Relaxed structures: CdZn4SSe4

A uniaxial stress strained CdZn4SSe4 along [0001]. Positive strain is tensile. Indices refer to the conventional cell of the ordered crystal (R3m). The atoms and the rest of the lattice relaxed, so that the only stress is the imposed one.

CdZn4SSe4 (R3m), -1.5% uniaxial strain along [0001], relaxed in PBE (VASP):
{"group": "R3m", "cell": {"a": 4.087, "c": 49.521}, "sites": [["Cd", "3a", 0, 0, 0.801], ["S", "3a", 0, 0, 0.6503], ["Se", "3a", 0, 0, 0.0466], ["Se", "3a", 0, 0, 0.2535], ["Se", "3a", 0, 0, 0.4453], ["Se", "3a", 0, 0, 0.8544], ["Zn", "3a", 0, 0, 0.2038], ["Zn", "3a", 0, 0, 0.3957], ["Zn", "3a", 0, 0, 0.6029], ["Zn", "3a", 0, 0, 0.9967]]}

CdZn4SSe4 (R3m), -0.75% uniaxial strain along [0001], relaxed in PBE (VASP):
{"group": "R3m", "cell": {"a": 4.079, "c": 49.898}, "sites": [["Cd", "3a", 0, 0, 0.1989], ["S", "3a", 0, 0, 0.3498], ["Se", "3a", 0, 0, 0.1457], ["Se", "3a", 0, 0, 0.5548], ["Se", "3a", 0, 0, 0.7466], ["Se", "3a", 0, 0, 0.9535], ["Zn", "3a", 0, 0, 0.0031], ["Zn", "3a", 0, 0, 0.3969], ["Zn", "3a", 0, 0, 0.6041], ["Zn", "3a", 0, 0, 0.7961]]}

CdZn4SSe4 (R3m), +0.75% uniaxial strain along [0001], relaxed in PBE (VASP):
{"group": "Cm", "cell": {"a": 7.037, "b": 4.063, "c": 17.046, "beta": 97.91}, "sites": [["Cd", "2a", 0.3014, 0.5, 0.4038], ["S", "2a", 0.1498, 0.5, 0.9497], ["Se", "2a", 0.0462, 0, 0.1387], ["Se", "2a", 0.2531, 0, 0.7595], ["Se", "2a", 0.3541, 0.5, 0.5622], ["Se", "2a", 0.4451, 0, 0.3349], ["Zn", "2a", 0.1032, 0.5, 0.8097], ["Zn", "2a", 0.2041, 0, 0.6122], ["Zn", "2a", 0.396, 0, 0.1882], ["Zn", "2a", 0.497, 0.5, 0.9912]]}

CdZn4SSe4 (R3m), +1.5% uniaxial strain along [0001], relaxed in PBE (VASP):
{"group": "Cm", "cell": {"a": 7.024, "b": 4.055, "c": 17.17, "beta": 97.83}, "sites": [["Cd", "2a", 0.1985, 0, 0.5959], ["S", "2a", 0.3503, 0, 0.0506], ["Se", "2a", 0.055, 0.5, 0.6653], ["Se", "2a", 0.146, 0, 0.4381], ["Se", "2a", 0.247, 0.5, 0.2408], ["Se", "2a", 0.4539, 0.5, 0.8616], ["Zn", "2a", 0.003, 0, 0.0086], ["Zn", "2a", 0.1039, 0.5, 0.8116], ["Zn", "2a", 0.2958, 0.5, 0.3875], ["Zn", "2a", 0.3967, 0, 0.1901]]}

CdZn4SSe4 (R3m), +1.5% uniaxial strain along [0001], other dimensions held, relaxed in PBE (VASP):
{"group": "Cm", "cell": {"a": 7.05, "b": 4.071, "c": 17.171, "beta": 97.86}, "sites": [["Cd", "2a", 0.3014, 0.5, 0.4039], ["S", "2a", 0.1497, 0.5, 0.9495], ["Se", "2a", 0.0462, 0, 0.1386], ["Se", "2a", 0.2531, 0, 0.7593], ["Se", "2a", 0.354, 0.5, 0.562], ["Se", "2a", 0.445, 0, 0.3349], ["Zn", "2a", 0.1032, 0.5, 0.8098], ["Zn", "2a", 0.2042, 0, 0.6124], ["Zn", "2a", 0.3961, 0, 0.1884], ["Zn", "2a", 0.4971, 0.5, 0.9914]]}
